Crystal record: MoCoNi2 (I4/mmm)

The starting structure is a calculated one from the Alexandria database (agm003176363).

Method
The geometry is from r2SCAN (our DFT code, 500 eV cutoff) under symmetry constraints. Single-point runs followed with the hybrid HSE06 (our DFT code). Values from PBEsol (our DFT code) and the machine-learned potential PET-OMat-S follow a separate relaxation.

Computing times, on virtual CPUs of a shared Intel Xeon server
Method | k-points | One run
r2SCAN (our DFT code) | 15×15×15 | 3.3 min on 1 CPU
r2SCAN (VASP) | 15×15×15 | not given
PBEsol (our DFT code) | 15×15×15 | 2.2 min on 1 CPU
mBEEF (VASP) | 15×15×15 | not given
r2SCAN (our DFT code, second run) | 15×15×15 | 2.3 min on 1 CPU
HSE06 (our DFT code) | 14×14×14 | 2 min on 12 CPUs
PET-OMat-S | n/a | under 1 s on 1 CPU
One run is the wall time to compute the 4-atom cell from scratch, at fixed geometry with those k-points, plus any analysis of its bands, orbitals and charges, which differs between methods.

The properties listed below are for a state with no moment on Co or Ni. The Fermi velocity is from interpolated bands, which at times puts it 10 to 20% too low. HSE06 tends to make a metal's bands too wide and its moments too large, so a GGA is often nearer to measurement. The density of states is a broadened average over interpolated bands, and can be 20% or more from the value at the Fermi level itself. A review of the runs doubts the formation energy from r2SCAN (our DFT code), r2SCAN (our DFT code, second run), mBEEF (VASP) and HSE06 (our DFT code), as a missing or small moment may come from starting with too little spin, or none.

Properties
Property | Method and value
Formation energy (eV/atom) | r2SCAN gives 0.062, PBEsol gives −0.069, PET-OMat-S gives −0.051
Volume per atom (Å³) | r2SCAN gives 11.44, PBEsol gives 11.33, PET-OMat-S gives 11.71
Bulk modulus (GPa) | PBEsol gives 270, PET-OMat-S gives 227
Density of states at E_F (states/eV per atom) | r2SCAN gives 0.99, HSE06 gives 0.53, PBEsol gives 1.00
Shear modulus (GPa) | PBEsol gives 117, PET-OMat-S gives 106
Debye temperature from elasticity (K) | PBEsol gives 509, PET-OMat-S gives 486
Highest phonon at Γ (cm⁻¹) | PBEsol gives 272, PET-OMat-S gives 266
Mean Fermi velocity (10⁵ m/s) | r2SCAN gives 2.5, HSE06 gives 4.3, PBEsol gives 2.4

It has no band gap in r2SCAN, and the states at the Fermi level are mainly Ni d and Co d. It has none in HSE06 either.

Stability
At 0 K, PBEsol finds no imaginary vibration at the zone centre. In r2SCAN it is unstable against its elements.

Structure
The crystal is tetragonal, I4/mmm (No. 139), with a = 3.495 Å, c = 7.491 Å. Its sites are Co 2b (0, 0, 1/2); Ni 4d (0, 1/2, 1/4); Mo 2a (0, 0, 0).